Crystal record: CuPt3Al12 (Im-3m)

CuPt3Al12 was modelled from CuAl3 (Cmmm; itself made from Al by substitution) by relaxing it anew from a structure of space group Pm-3m, then replacing 75% of the Cu by Pt in an ordered pattern.

Structure relaxed by PBE in the program VASP. Relaxed separately: the machine-learned potential PET-OMat-S.

Computing times, on virtual CPUs of a shared server
Method | k-points | One run
PBE (VASP) | 6×6×6 | 3.5 min on 1 CPU
PET-OMat-S | n/a | under 1 s on 1 CPU
One run is the wall time to compute the 16-atom cell from scratch, at fixed geometry with those k-points, plus any analysis of its bands, orbitals and charges, which differs between methods.

The density of states is a broadened average over interpolated bands, and can be 20% or more from the value at the Fermi level itself.

The crystal is cubic (Im-3m). Its primitive cell in POSCAR format:
CuPt3Al12
1.0
3.9305 3.9305 3.9305
-3.9305 3.9305 -3.9305
-3.9305 3.9305 3.9305
Al Pt Cu
12 3 1
Direct
0.2525 0.005 0.2475
0.2525 0.5 0.7525
0.7475 0.995 0.7525
0.7475 0.5 0.2475
0.2525 0.7475 0
0.2525 0.2525 0.495
0.7475 0.7475 0.505
0.7475 0.2525 0
0.5 0.2525 0.7525
0.5 0.7475 0.2475
0.005 0.2525 0.2475
0.995 0.7475 0.7525
0 0 0
0 0.5 0.5
0.5 0 0.5
0.5 0.5 0

Method | Formation energy (eV/atom) | Volume per atom (Å³) | Bulk modulus (GPa) | Density of states within 0.4 eV of E_F (states/eV per atom)
PBE | −0.360 | 15.18 | n/a | 0.39
PET-OMat-S | −0.363 | 15.08 | 127 | n/a

It has no band gap in PBE.

At 0 K, PET-OMat-S finds no imaginary vibration at the zone centre. Its PBE energy of mixing from CuAl3 and PtAl3 in the Pm-3m structure is −3 meV/atom.